Relaxed structures: RuCo3Si8

Hydrostatic pressure was applied to RuCo3Si8. The atoms and the lattice relaxed at each pressure.

RuCo3Si8 (R-3m), at 2.5 GPa, relaxed in PBE:
{"group": "R-3m", "cell": {"a": 3.77, "c": 38.63}, "sites": [["Co", "3a", 0, 0, 0], ["Co", "6c", 0, 0, 0.2535], ["Ru", "3b", 0, 0, 0.5], ["Si", "6c", 0, 0, 0.0596], ["Si", "6c", 0, 0, 0.1952], ["Si", "6c", 0, 0, 0.3133], ["Si", "6c", 0, 0, 0.4343]]}

RuCo3Si8 (R-3m), at 2.5 GPa, relaxed in r2SCAN:
{"group": "R-3m", "cell": {"a": 3.74, "c": 38.37}, "sites": [["Co", "3a", 0, 0, 0], ["Co", "6c", 0, 0, 0.2535], ["Ru", "3b", 0, 0, 0.5], ["Si", "6c", 0, 0, 0.0595], ["Si", "6c", 0, 0, 0.1955], ["Si", "6c", 0, 0, 0.3133], ["Si", "6c", 0, 0, 0.4342]]}

RuCo3Si8 (R-3m), at 5 GPa, relaxed in PBE:
{"group": "R-3m", "cell": {"a": 3.753, "c": 38.479}, "sites": [["Co", "3a", 0, 0, 0], ["Co", "6c", 0, 0, 0.2535], ["Ru", "3b", 0, 0, 0.5], ["Si", "6c", 0, 0, 0.0596], ["Si", "6c", 0, 0, 0.1952], ["Si", "6c", 0, 0, 0.3133], ["Si", "6c", 0, 0, 0.4343]]}

RuCo3Si8 (R-3m), at 5 GPa, relaxed in r2SCAN:
{"group": "R-3m", "cell": {"a": 3.725, "c": 38.228}, "sites": [["Co", "3a", 0, 0, 0], ["Co", "6c", 0, 0, 0.2535], ["Ru", "3b", 0, 0, 0.5], ["Si", "6c", 0, 0, 0.0595], ["Si", "6c", 0, 0, 0.1955], ["Si", "6c", 0, 0, 0.3133], ["Si", "6c", 0, 0, 0.4341]]}

RuCo3Si8 (R-3m), at 7.5 GPa, relaxed in PBE:
{"group": "R-3m", "cell": {"a": 3.737, "c": 38.337}, "sites": [["Co", "3a", 0, 0, 0], ["Co", "6c", 0, 0, 0.2535], ["Ru", "3b", 0, 0, 0.5], ["Si", "6c", 0, 0, 0.0596], ["Si", "6c", 0, 0, 0.1952], ["Si", "6c", 0, 0, 0.3133], ["Si", "6c", 0, 0, 0.4343]]}

RuCo3Si8 (R-3m), at 7.5 GPa, relaxed in r2SCAN:
{"group": "R-3m", "cell": {"a": 3.71, "c": 38.094}, "sites": [["Co", "3a", 0, 0, 0], ["Co", "6c", 0, 0, 0.2535], ["Ru", "3b", 0, 0, 0.5], ["Si", "6c", 0, 0, 0.0595], ["Si", "6c", 0, 0, 0.1955], ["Si", "6c", 0, 0, 0.3133], ["Si", "6c", 0, 0, 0.4341]]}
